Crystal record: Sc3CoCu2 (Cmmm)

The starting structure is a calculated one from the Alexandria database (agm005713650).

Method
Our DFT code relaxed the cell in PBEsol, with our DFT code's soft PAW datasets, plane waves to 420 eV, Gaussian smearing of 0.1 eV. That geometry also served for r2SCAN (VASP) and MN15-L (VASP). A copy was also relaxed with the machine-learned potential MACE-MPA-0.

Computing times, on virtual CPUs of a shared AMD EPYC server
Method | k-points | One run
PBEsol (our DFT code) | 9×9×13 | 70 s on 2 CPUs
r2SCAN (VASP) | 9×9×13 | not given
MN15-L (VASP) | 9×9×13 | not given
HSE12 (our DFT code) | 9×9×12 | 76 s on 16 CPUs
HSE06 (our DFT code) | 9×9×12 | 1.8 min on 16 CPUs
MACE-MPA-0 | n/a | under 1 s on 1 CPU
One run is the wall time to compute the 6-atom cell from scratch, at fixed geometry with those k-points, plus any analysis of its bands, orbitals and charges, which differs between methods.

MN15-L is a nonseparable meta-GGA of the Minnesota family, fitted mostly to molecules. The density of states is a broadened average over interpolated bands, and can be 20% or more from the value at the Fermi level itself. The spins were started parallel, and another order may lie lower.

Structure
The crystal is orthorhombic (Cmmm). Its primitive cell in fractional coordinates:
a, b, c = 7.089, 7.089, 3.132 Å; α, β, γ = 90°, 90°, 142.8°
Sc 0 0 0
Sc 0.6591 0.3409 0
Sc 0.3409 0.6591 0
Co 0.5 0.5 0.5
Cu 0.8329 0.1671 0.5
Cu 0.1671 0.8329 0.5

Stability
At 0 K, PBEsol finds no imaginary vibration at the zone centre.

Properties
Property | Method and value
Formation energy (eV/atom) | PBEsol gives −0.301, MACE-MPA-0 gives −0.306
Bulk modulus (GPa) | PBEsol gives 107, MACE-MPA-0 gives 92
Density of states within 0.4 eV of E_F (states/eV per atom) | PBEsol gives 0.70, r2SCAN gives 0.62, MN15-L gives 0.62
Shear modulus (GPa) | PBEsol gives 42, MACE-MPA-0 gives 45